Computed properties of BeSnPBi (Cc)

BeSnPBi was modelled from BeSnPAs (Cc) by replacing As by Bi.

r2SCAN: meta-GGA DFT (our DFT code), gave the structure
HSE06: hybrid DFT (our DFT code), relaxed for itself
PBEsol: plane-wave DFT (our DFT code), relaxed for itself

Computing times, on virtual CPUs of a shared AMD EPYC server
Method | k-points | One run
r2SCAN (our DFT code) | 7×7×6 | 2.5 min on 1 CPU
PBEsol (our DFT code) | 7×7×6 | 97 s on 1 CPU
SCAN (VASP) | 7×7×6 | not given
HSE06 (our DFT code) | 7×7×6 | 92 s on 8 CPUs
One run is the wall time to compute the 8-atom cell from scratch, at fixed geometry with those k-points, plus any analysis of its bands, orbitals and charges, which differs between methods.

Spin-orbit coupling is left out of the properties listed below, though the crystal holds Bi. The formation energy's elemental references include orthorhombic P. The density of states is a broadened average over interpolated bands, and can be 20% or more from the value at the Fermi level itself.

The crystal is monoclinic (Cc). Its primitive cell in JSON:
{"lattice_angstrom": [[4.1329, -4.1349, 0.0223], [4.1329, 4.1349, 0.0223], [-4.0695, 0.0, 5.7665]], "species": ["Be", "Be", "P", "P", "Bi", "Bi", "Sn", "Sn"], "fractional": [[0.8937, 0.0728, 0.0013], [0.0728, 0.8937, 0.5013], [0.0097, 0.8072, 0.7521], [0.8072, 0.0097, 0.2521], [0.1962, 0.5074, 0.2475], [0.5074, 0.1962, 0.7475], [0.6719, 0.3917, 0.4991], [0.3917, 0.6719, 0.9991]]}

Property | Method and value
Band gap (eV) | r2SCAN gives 0.11, HSE06 gives 0.39, PBEsol gives 0.00
Formation energy (eV/atom) | r2SCAN gives −0.033, HSE06 gives −0.037, PBEsol gives 0.010
Volume per atom (Å³) | r2SCAN gives 24.73, HSE06 gives 24.45, PBEsol gives 24.21
Bulk modulus (GPa) | r2SCAN gives 59, HSE06 gives 60, PBEsol gives 59
Density of states at E_F (states/eV per atom) | PBEsol gives 0.05
Shear modulus (GPa) | r2SCAN gives 38, HSE06 gives 40, PBEsol gives 34

VdW-DF2 in the program VASP disagrees on the volume per atom, giving 27.18 Å³.

At 0 K, PBEsol finds no imaginary vibration at the zone centre.